Crystal record: TlCoW2O8 (P1)

The starting structure is that of TlAlMo2O8 (P-3m1), with Al replaced by Co, and Mo replaced by W.

Method
VASP relaxed the atoms and the lattice in PBE+U, with PBE PAW potentials (O, Co, W_sv, Tl_d), a 520 eV cutoff, Gaussian smearing of 0.05 eV, U = 3.32 eV on Co d, U = 6.2 eV on W d and 5×5×3 k-points along the computed cell's own vectors. r2SCAN was run once at that geometry, with no U, from the same starting spins. The spins are collinear and spin–orbit coupling is left out, so no moment has an orbital part. An atom's moment is the part within a sphere round it, so the atoms' moments needn't add up to the cell's. In a test, such moments on V to Ni lay typically 0.2 to 0.4 μB from measured ordered moments. In a test, a search of spin orders like the one below ended with antiparallel spins for three in four known antiferromagnets, and with parallel ones for seven in eight ferromagnets.

Computing times, on virtual CPUs of a shared Intel Xeon server
Method | k-points | Work | Runs | Total CPU time
PBE+U (VASP) | 5×5×3 | 1 cell of 12 atoms, relaxed | 56 | 23 h
r2SCAN (VASP) | 5×5×3 | 1 cell of 12 atoms, fixed geometry | 1 | 36 min
A total includes any relaxation, mostly from another method's geometry, and further runs for band edges, spin states, other properties or references, whose cells and meshes can differ.

The relaxed crystal lies within 0.1 Å of the higher symmetry C2/m. In a test of crystals so near a higher symmetry, about one in twenty had stopped over 1 meV per atom short of its minimum. The PBE+U formation energy is against the pure elements, each relaxed by the same method but with no U on Co or W. It includes the fitted corrections of Wang et al. (2021) that the Materials Project uses: −0.687 eV for each O, −1.638 eV for each Co and −4.438 eV for each W. In a test on known compounds, such values lay typically 0.05 eV per atom from measured enthalpies, and over 0.18 in one case of ten. It doesn't show whether the crystal is stable against other compounds.

Structure
The crystal is triclinic, P1 (No. 1), with a = 5.768 Å, b = 5.779 Å, c = 7.605 Å, α = 88.6°, β = 88.6°, γ = 60.3°. These and the sites are of the conventional cell, and the computed one has 12 atoms.

Element | Site | Position | Spin moment in PBE+U (μB) | Spin moment in r2SCAN (μB)
O | 1a | 0.8542, 0.8497, 0.1607 | 0.14 | 0.16
O | 1a | 0.3363, 0.8403, 0.1443 | 0.08 | 0.09
O | 1a | 0.8560, 0.3264, 0.1519 | 0.07 | 0.09
O | 1a | 0.1461, 0.6732, 0.8451 | 0.08 | 0.09
O | 1a | 0.3422, 0.3357, 0.5375 | 0.02 | 0.02
O | 1a | 0.6599, 0.6631, 0.4596 | 0.02 | 0.02
O | 1a | 0.1478, 0.1499, 0.8364 | 0.14 | 0.16
O | 1a | 0.6658, 0.1591, 0.8528 | 0.08 | 0.09
Co | 1a | 0.0011, 0.9995, 0.9985 | 3.18 | 3.12
W | 1a | 0.6749, 0.6687, 0.2257 | 0.06 | 0.04
W | 1a | 0.3272, 0.3307, 0.7714 | 0.06 | 0.04
Tl | 1a | 0.0014, 0.0016, 0.4982 | 0.00 | 0.00

Results
Net spin moment of the 12-atom cell: PBE+U gives 4.00 μB, r2SCAN gives 4.00 μB
Formation energy: PBE+U gives −1.770 eV/atom
Volume: PBE+U gives 18.34 Å³ per atom

In PBE+U the state given has parallel spins, and a gap at the computed k-points. Its spins started with sizes of 4 μB on Co and 0.6 μB on W. The crystal was first relaxed from a start with parallel spins, and two other patterns of signs were then tried at that geometry. The first state was taken further. The nearest other had antiparallel spins that cancel, and lay within 1 meV per atom of Co of it, above or below. So small a difference leaves the true order open. The same was done from low starting moments on Co, which ended 19 meV per atom higher, with no moment on Co. While the symmetry was kept, the lowest of these states had partly filled d levels and no gap. So it was relaxed again with no symmetry, which lets the d orbitals fill otherwise. That lowered it by 33 meV per atom, and gave the structure and values here. The orders weren't compared again. Any distortions of under 0.02 Å were then averaged out. The crystal started in the space group P-3m1 and ended in P1. That change may belong to this one state at 0 K, and need not be seen in a sample.